Relaxed structures: SnGe4Te5

A uniaxial stress strained SnGe4Te5 along [100]. Positive strain is tensile. Indices refer to the conventional cell of the ordered crystal (Cm). On the cubic axes of the simpler crystal in which Ge and Sn aren't told apart, [100] is of the type <211>. The atoms and the rest of the lattice relaxed, so that the only stress is the imposed one.

SnGe4Te5 (Cm), -1.2% uniaxial strain along [100], relaxed in PBEsol (Quantum ESPRESSO) (doubtful):
{"group": "Cm", "cell": {"a": 7.35, "b": 4.212, "c": 17.533, "beta": 97.43}, "sites": [["Ge", "2a", 0.1962, 0, 0.5929], ["Ge", "2a", 0.3013, 0.5, 0.3983], ["Ge", "2a", 0.4023, 0, 0.2037], ["Ge", "2a", 0.4996, 0.5, 0.0093], ["Sn", "2a", 0.0911, 0.5, 0.8011], ["Te", "2a", 0.0731, 0, 0.2946], ["Te", "2a", 0.1736, 0.5, 0.0998], ["Te", "2a", 0.2753, 0, 0.9063], ["Te", "2a", 0.3691, 0.5, 0.6835], ["Te", "2a", 0.4714, 0, 0.4894]]}

SnGe4Te5 (Cm), +1.2% uniaxial strain along [100], relaxed in PBEsol (Quantum ESPRESSO):
{"group": "Cm", "cell": {"a": 7.529, "b": 4.206, "c": 17.365, "beta": 97.24}, "sites": [["Ge", "2a", 0.0044, 0, 0.0081], ["Ge", "2a", 0.199, 0, 0.5918], ["Ge", "2a", 0.3052, 0.5, 0.3971], ["Ge", "2a", 0.4069, 0, 0.2023], ["Sn", "2a", 0.0925, 0.5, 0.8002], ["Te", "2a", 0.0698, 0, 0.2957], ["Te", "2a", 0.1711, 0.5, 0.1008], ["Te", "2a", 0.2726, 0, 0.907], ["Te", "2a", 0.3643, 0.5, 0.6851], ["Te", "2a", 0.4672, 0, 0.4909]]}
